Orthorhombic LiCuMnF4 from first principles

The starting structure is that of Li2NiF4 (Imma), with Ni replaced by Mn, and the Li on one of its sites replaced by Cu.

VASP relaxed the atoms and the lattice in PBE+U, with PBE PAW potentials (Li_sv, F, Mn_pv, Cu), a 520 eV cutoff, Gaussian smearing of 0.05 eV, U = 3.9 eV on Mn d and 5×5×5 k-points along the computed cell's own vectors. r2SCAN was run once at that geometry, with no U, from the same starting spins. The spins are collinear and spin–orbit coupling is left out, so no moment has an orbital part. An atom's moment is the part within a sphere round it, so the atoms' moments needn't add up to the cell's. In a test, such moments on V to Ni lay typically 0.2 to 0.4 μB from measured ordered moments. In a test, a search of spin orders like the one below ended with antiparallel spins for three in four known antiferromagnets, and with parallel ones for seven in eight ferromagnets.

Computing times, on virtual CPUs of a shared Intel Xeon server
Method | k-points | Work | Runs | Total CPU time
PBE+U (VASP) | 5×5×5 | 1 cell of 14 atoms, relaxed | 6 | 4.4 h
r2SCAN (VASP) | 5×5×5 | 1 cell of 14 atoms, fixed geometry | 1 | 69 min
A total includes any relaxation, mostly from another method's geometry, and further runs for band edges, spin states, other properties or references, whose cells and meshes can differ.

The PBE+U formation energy is against the pure elements, each relaxed by the same method but with no U on Mn. It includes the fitted corrections of Wang et al. (2021) that the Materials Project uses: −0.462 eV for each F and −1.668 eV for each Mn. In a test on known compounds, such values lay typically 0.05 eV per atom from measured enthalpies, and over 0.18 in one case of ten. It doesn't show whether the crystal is stable against other compounds.

The crystal is orthorhombic (Imma). Its 14-atom cell in JSON:
{"lattice_angstrom": [[-2.9744, 3.2849, 4.4265], [2.9744, -3.2849, 4.4265], [2.9744, 3.2849, -4.4265]], "species": ["Li", "Li", "F", "F", "F", "F", "F", "F", "F", "F", "Mn", "Mn", "Cu", "Cu"], "fractional": [[0.5, 0.5, 0.5], [0.5, 0.0, 0.0], [0.2659, 0.2459, 0.48], [0.2659, 0.7858, 0.02], [0.7111, 0.2465, 0.4646], [0.2819, 0.2465, 0.0354], [0.7181, 0.7535, 0.9646], [0.7341, 0.2142, 0.98], [0.2889, 0.7535, 0.5354], [0.7341, 0.7541, 0.52], [0.0, 0.0, 0.0], [0.5, 0.0, 0.5], [0.0526, 0.3026, 0.75], [0.9474, 0.6974, 0.25]]}

Spin moments in μB, in the same order of atoms:
PBE+U: 0.00 0.00 0.04 0.04 0.02 0.02 0.02 0.04 0.02 0.04 4.67 4.67 0.01 0.01
r2SCAN: 0.00 0.00 0.06 0.06 0.03 0.03 0.03 0.06 0.03 0.06 4.61 4.61 0.01 0.01

Net spin moment of the 14-atom cell: PBE+U gives 10.00 μB, r2SCAN gives 10.00 μB
Formation energy: PBE+U gives −2.475 eV/atom
Volume: PBE+U gives 12.36 Å³ per atom

In PBE+U the state given has parallel spins, and a gap at the computed k-points. Its spins started with sizes of 5 μB on Mn and 1 μB on Cu. The crystal was first relaxed from a start with parallel spins, and two other patterns of signs were then tried at that geometry. The first state is the one given. The nearest other had antiparallel spins that cancel, and lay within 1 meV per atom of Mn of it, above or below. So small a difference leaves the true order open. The relaxation kept the symmetry of the atoms and their starting spins. Any distortions of under 0.02 Å were then averaged out.